Computed properties of C8H6IN (P-1)

This crystal was derived from C8H6BrN (P-1) by replacing Br by I.

Structure relaxed by HSE06+D3 in the program VASP. Relaxed separately: r2SCAN+D3(BJ) (our DFT code).

Computing times, on virtual CPUs of a shared AMD EPYC server
Method | k-points | One run
HSE06+D3 (VASP) | 2×2×2 | not given
r2SCAN+D3(BJ) (our DFT code) | 3×3×3 | 66 s on 1 CPU
GLLB-SC (GPAW) | 3×3×3 | not given
r2SCANh (our DFT code) | 2×2×2 | 83 s on 1 CPU
HSE06+BSE (VASP) | 4×3×4 | not given
One run is the wall time to compute the 32-atom cell from scratch, at fixed geometry with those k-points, plus any analysis of its bands, orbitals and charges, which differs between methods. Semilocal runs correct the energies, forces and stresses of HSE06+D3 (VASP) for a coarse k-mesh, and a single run's time leaves them out. The time of a method with +BSE in its name includes its semilocal bands and screening, but not the run whose gap it borrows.

Spin-orbit coupling is left out of the properties listed below, though the crystal holds I. The formation energy's elemental references include diamond-cubic C and the I2 molecule. HSE06+D3 (VASP): In tests on layered crystals, this functional mostly had a layer's own lattice within 1%, but put the layers 2 to 3% too far apart. The HSE06+D3 k-mesh is coarse, which can put its gap about 0.05 eV off.

The crystal is triclinic, P-1 (No. 2), with a = 7.473 Å, b = 7.932 Å, c = 8.365 Å, α = 108.4°, β = 95.9°, γ = 117.2°. Its sites are H 2i (0.247, 0.243, 0.611), 2i (0.210, 0.651, 0.282), 2i (0.105, 0.287, 0.121), 2i (0.138, 0.954, 0.347), 2i (0.189, 0.004, 0.160), 2i (0.064, 0.078, 0.811); C 2i (0.167, 0.239, 0.355), 2i (0.234, 0.331, 0.539), 2i (0.289, 0.535, 0.630), 2i (0.281, 0.652, 0.537), 2i (0.214, 0.560, 0.353), 2i (0.157, 0.356, 0.264), 2i (0.105, 0.018, 0.258), 2i (0.659, 0.137, 0.376); N 2i (0.390, 0.036, 0.691); I 2i (0.614, 1/3, 0.096).

At 0 K, rVV10 in our DFT code finds no imaginary vibration at the zone centre, though the machine-learned potential PET-OMAD-S+D3(BJ) finds it unstable against strain.

Property | HSE06+D3 | r2SCAN+D3(BJ)
Band gap (eV) | 4.06 | 3.25
Formation energy (eV/atom) | n/a | −0.001
Volume per atom (Å³) | 12.51 | 12.01
Harmonic-mean electron mass (m_e) | 2.841 | 2.711

In HSE06+D3 the gap is indirect; the valence edge is mainly I p and C p; the conduction edge is mainly C p. SOGGA11 in the program VASP disagrees on the harmonic-mean electron mass, giving 4.765 m_e. The machine-learned potential PET-OMAD-S+D3(BJ) disagrees on the volume per atom, giving 11.13 Å³. Excitons were added by the Bethe-Salpeter equation (HSE06+BSE, in VASP), on PBEsol bands moved rigidly to the gap of HSE06+D3. In tests, such excitons' binding energies lay up to 35% above those of published calculations. The ions are held still. In a polar crystal their screening weakens the real binding, at times severalfold if it is well under 1 eV. The equation's k-mesh and limited bands can put its refractive index 5% off, or 10% near the absorption edge. HSE06's gap is often 1 to 3 eV too narrow in a wide-gap crystal, and about 1 eV in a thin film, which puts the excitons too low by as much, and an index up to 15% too high. In HSE06+BSE, the lowest direct exciton's binding energy is 1.30 eV, the lowest bright exciton's energy is 2.89 eV and the mean refractive index at 589 nm is 1.96. The binding energy counts from the smallest direct gap, and that exciton is bright.